Relaxed structures: Y2ScInN4

Biaxial strain was applied to Y2ScInN4 in the (010) plane. Positive strain is tensile. Indices refer to the conventional cell of the ordered crystal (P2/m). On the hexagonal axes of the simpler crystal in which Sc and In aren't told apart, (010) is of the type {11-20}. The atoms and the rest of the lattice relaxed, so that the only stress is the imposed one.

Y2ScInN4 (P2/m), relaxed in LDA (CP2K):
{"group": "P2/m", "cell": {"a": 5.693, "b": 3.32, "c": 5.772, "beta": 110.48}, "sites": [["In", "1f", 0, 0.5, 0.5], ["N", "2m", 0.2431, 0, 0.7546], ["N", "2n", 0.2441, 0.5, 0.236], ["Sc", "1a", 0, 0, 0], ["Y", "1e", 0.5, 0.5, 0], ["Y", "1g", 0.5, 0, 0.5]]}

Y2ScInN4 (P2/m), -0.5% biaxial strain in the (010) plane, relaxed in PBEsol (VASP):
{"group": "P2/m", "cell": {"a": 5.715, "b": 3.354, "c": 5.789, "beta": 110.46}, "sites": [["In", "1f", 0, 0.5, 0.5], ["N", "2m", 0.2429, 0, 0.7544], ["N", "2n", 0.2439, 0.5, 0.2371], ["Sc", "1a", 0, 0, 0], ["Y", "1e", 0.5, 0.5, 0], ["Y", "1g", 0.5, 0, 0.5]]}

Y2ScInN4 (P2/m), -1% biaxial strain in the (010) plane, relaxed in PBEsol (VASP):
{"group": "P2/m", "cell": {"a": 5.687, "b": 3.364, "c": 5.76, "beta": 110.46}, "sites": [["In", "1f", 0, 0.5, 0.5], ["N", "2m", 0.2429, 0, 0.7549], ["N", "2n", 0.2437, 0.5, 0.2377], ["Sc", "1a", 0, 0, 0], ["Y", "1e", 0.5, 0.5, 0], ["Y", "1g", 0.5, 0, 0.5]]}

Y2ScInN4 (P2/m), -1.5% biaxial strain in the (010) plane, relaxed in PBEsol (VASP):
{"group": "P2/m", "cell": {"a": 5.658, "b": 3.375, "c": 5.731, "beta": 110.46}, "sites": [["In", "1f", 0, 0.5, 0.5], ["N", "2m", 0.243, 0, 0.7555], ["N", "2n", 0.2434, 0.5, 0.2382], ["Sc", "1a", 0, 0, 0], ["Y", "1e", 0.5, 0.5, 0], ["Y", "1g", 0.5, 0, 0.5]]}

Y2ScInN4 (P2/m), -1.5% biaxial strain in the (010) plane, relaxed in LDA (CP2K):
{"group": "P2/m", "cell": {"a": 5.608, "b": 3.35, "c": 5.685, "beta": 110.48}, "sites": [["In", "1f", 0, 0.5, 0.5], ["N", "2m", 0.2433, 0, 0.7562], ["N", "2n", 0.2434, 0.5, 0.2376], ["Sc", "1a", 0, 0, 0], ["Y", "1e", 0.5, 0.5, 0], ["Y", "1g", 0.5, 0, 0.5]]}

Y2ScInN4 (P2/m), -1.5% biaxial strain in the (010) plane, other dimensions held, relaxed in PBEsol (VASP):
{"group": "P2/m", "cell": {"a": 5.658, "b": 3.345, "c": 5.731, "beta": 110.46}, "sites": [["In", "1f", 0, 0.5, 0.5], ["N", "2m", 0.2427, 0, 0.7548], ["N", "2n", 0.2433, 0.5, 0.2376], ["Sc", "1a", 0, 0, 0], ["Y", "1e", 0.5, 0.5, 0], ["Y", "1g", 0.5, 0, 0.5]]}
